Relaxed structures: CaI2

Films of CaI2 with (001) faces were cut to different thicknesses. Each has the bulk's composition, and bare surfaces. The in-plane lattice was held at the bulk's, and all atoms relaxed.

The (001) surface of CaI2 (Pnnm), 13.7 Å film, relaxed in r2SCAN (VASP):
18
Lattice="7.1457 0 0 0 7.6003 0 0 0 24.3876" pbc="T T F"
I 5.261 2.318 6.237
I 1.885 5.282 6.237
Ca 0 0 6.816
Ca 3.573 3.8 8.449
I 1.769 1.259 8.902
I 5.377 6.342 8.902
I 5.283 2.567 10.907
I 1.863 5.034 10.907
Ca 0 0 11.209
Ca 3.573 3.8 13.178
I 1.71 1.234 13.48
I 5.436 6.367 13.48
I 5.342 2.541 15.485
I 1.804 5.059 15.485
Ca 0 0 15.938
Ca 3.573 3.8 17.572
I 1.688 1.482 18.15
I 5.457 6.118 18.15

The (001) surface of CaI2 (Pnnm), 13.7 Å film, relaxed in PBEsol (VASP):
18
Lattice="7.0145 0 0 0 7.4897 0 0 0 24.3876" pbc="T T F"
I 5.176 2.303 6.321
I 1.838 5.187 6.321
Ca 0 0 6.921
Ca 3.507 3.745 8.502
I 1.787 1.196 8.982
I 5.227 6.294 8.982
I 5.229 2.565 10.908
I 1.786 4.924 10.908
Ca 0 0 11.244
Ca 3.507 3.745 13.143
I 1.722 1.18 13.48
I 5.293 6.31 13.48
I 5.294 2.549 15.405
I 1.72 4.941 15.405
Ca 0 0 15.886
Ca 3.507 3.745 17.466
I 1.669 1.442 18.067
I 5.346 6.048 18.067
